Relaxed structures: V3Pd

In V3Pd, one V atom in 24 was replaced by Li, Zn or As. All runs used one cell of 32 atoms, in which the atoms and the lattice relaxed.

Li substituting for V in V3Pd (Pm-3n), 1 in 24, relaxed in r2SCAN:
{"group": "I-4m2", "cell": {"a": 9.542, "c": 9.58}, "sites": [["Li", "2d", 0, 0.5, 0.75], ["Pd", "8i", 0, 0.2476, 0.3742], ["Pd", "8i", 0, 0.2524, 0.8742], ["V", "2a", 0, 0, 0], ["V", "2b", 0, 0, 0.5], ["V", "2c", 0, 0.5, 0.25], ["V", "4e", 0, 0, 0.2492], ["V", "4f", 0, 0.5, 0.0128], ["V", "16j", 0.1244, 0.2503, 0.626], ["V", "16j", 0.1261, 0.2506, 0.125]]}

Li substituting for V in V3Pd (Pm-3n), 1 in 24, relaxed in PBEsol:
{"group": "I-4m2", "cell": {"a": 9.484, "c": 9.513}, "sites": [["Li", "2d", 0, 0.5, 0.75], ["Pd", "8i", 0, 0.2474, 0.3741], ["Pd", "8i", 0, 0.2521, 0.8743], ["V", "2a", 0, 0, 0], ["V", "2b", 0, 0, 0.5], ["V", "2c", 0, 0.5, 0.25], ["V", "4e", 0, 0, 0.2492], ["V", "4f", 0, 0.5, 0.0123], ["V", "16j", 0.1244, 0.2504, 0.6259], ["V", "16j", 0.1264, 0.2508, 0.125]]}

Zn substituting for V in V3Pd (Pm-3n), 1 in 24, relaxed in r2SCAN:
{"group": "I-4m2", "cell": {"a": 9.538, "c": 9.61}, "sites": [["Pd", "8i", 0, 0.247, 0.3738], ["Pd", "8i", 0, 0.2501, 0.8746], ["V", "2a", 0, 0, 0], ["V", "2b", 0, 0, 0.5], ["V", "2c", 0, 0.5, 0.25], ["V", "4e", 0, 0, 0.2499], ["V", "4f", 0, 0.5, 0.0159], ["V", "16j", 0.124, 0.2514, 0.6258], ["V", "16j", 0.1262, 0.251, 0.1252], ["Zn", "2d", 0, 0.5, 0.75]]}

Zn substituting for V in V3Pd (Pm-3n), 1 in 24, relaxed in PBEsol:
{"group": "I-4m2", "cell": {"a": 9.48, "c": 9.545}, "sites": [["Pd", "8i", 0, 0.2468, 0.3737], ["Pd", "8i", 0, 0.2501, 0.8748], ["V", "2a", 0, 0, 0], ["V", "2b", 0, 0, 0.5], ["V", "2c", 0, 0.5, 0.25], ["V", "4e", 0, 0, 0.2497], ["V", "4f", 0, 0.5, 0.0156], ["V", "16j", 0.124, 0.2513, 0.6257], ["V", "16j", 0.1264, 0.2512, 0.1252], ["Zn", "2d", 0, 0.5, 0.75]]}

As substituting for V in V3Pd (Pm-3n), 1 in 24, relaxed in r2SCAN:
{"group": "I-4m2", "cell": {"a": 9.564, "c": 9.587}, "sites": [["As", "2d", 0, 0.5, 0.75], ["Pd", "8i", 0, 0.2435, 0.8737], ["Pd", "8i", 0, 0.2481, 0.3722], ["V", "2a", 0, 0, 0], ["V", "2b", 0, 0, 0.5], ["V", "2c", 0, 0.5, 0.25], ["V", "4e", 0, 0, 0.2525], ["V", "4f", 0, 0.5, 0.008], ["V", "16j", 0.1254, 0.2533, 0.1234], ["V", "16j", 0.1257, 0.2505, 0.6245]]}

As substituting for V in V3Pd (Pm-3n), 1 in 24, relaxed in PBEsol:
{"group": "I-4m2", "cell": {"a": 9.505, "c": 9.521}, "sites": [["As", "2d", 0, 0.5, 0.75], ["Pd", "8i", 0, 0.2443, 0.8735], ["Pd", "8i", 0, 0.2482, 0.3728], ["V", "2a", 0, 0, 0], ["V", "2b", 0, 0, 0.5], ["V", "2c", 0, 0.5, 0.25], ["V", "4e", 0, 0, 0.2523], ["V", "4f", 0, 0.5, 0.0082], ["V", "16j", 0.1252, 0.2529, 0.1235], ["V", "16j", 0.1257, 0.2503, 0.6244]]}
